Relaxed structures: PtPdGeSi

Films of PtPdGeSi with (010) faces were cut to different thicknesses. Each has the bulk's composition, and bare surfaces. Indices refer to the conventional cell of the ordered crystal (Pmc21). The in-plane lattice was held at the bulk's, and all atoms relaxed.

The (010) surface of PtPdGeSi (Pmc21), 6.1 Å film, relaxed in PBEsol (Quantum ESPRESSO):
8
Lattice="5.6297 0 0 0 3.579 0 0 0 18.3335" pbc="T T F"
Pd 5.559 1.79 6.763
Ge 3.807 0 7.029
Si 1.88 1.79 8.103
Pt 0.013 0 8.88
Pt 2.828 0 9.454
Si 4.695 1.79 10.23
Ge 0.992 0 11.305
Pd 2.744 1.79 11.57

The (010) surface of PtPdGeSi (Pmc21), 12.2 Å film, relaxed in PBEsol (Quantum ESPRESSO):
16
Lattice="5.6297 0 0 0 3.579 0 0 0 24.429" pbc="T T F"
Pd 5.536 1.79 6.761
Ge 3.761 0 6.993
Si 1.867 1.79 8.076
Pt 0.006 0 8.86
Pt 2.851 0 9.502
Si 4.606 1.79 10.158
Ge 1.046 0 11.187
Pd 2.846 1.79 11.843
Pd 0.031 1.79 12.586
Ge 3.861 0 13.242
Si 1.791 1.79 14.271
Pt 0.036 0 14.927
Pt 2.82 0 15.569
Si 4.682 1.79 16.353
Ge 0.947 0 17.436
Pd 2.721 1.79 17.668

The (010) surface of PtPdGeSi (Pmc21), 18.3 Å film, relaxed in PBEsol (Quantum ESPRESSO):
24
Lattice="5.6297 0 0 0 3.579 0 0 0 30.5244" pbc="T T F"
Pd 5.528 1.79 6.768
Ge 3.743 0 7.009
Si 1.857 1.79 8.088
Pt 5.627 0 8.864
Pt 2.841 0 9.517
Si 4.595 1.79 10.159
Ge 1.03 0 11.192
Pd 2.834 1.79 11.846
Pd 0.021 1.79 12.601
Ge 3.856 0 13.228
Si 1.802 1.79 14.251
Pt 0.045 0 14.916
Pt 2.86 0 15.609
Si 4.617 1.79 16.273
Ge 1.041 0 17.296
Pd 2.836 1.79 17.924
Pd 0.019 1.79 18.678
Ge 3.844 0 19.333
Si 1.78 1.79 20.365
Pt 0.026 0 21.007
Pt 2.812 0 21.661
Si 4.672 1.79 22.437
Ge 0.928 0 23.515
Pd 2.713 1.79 23.757
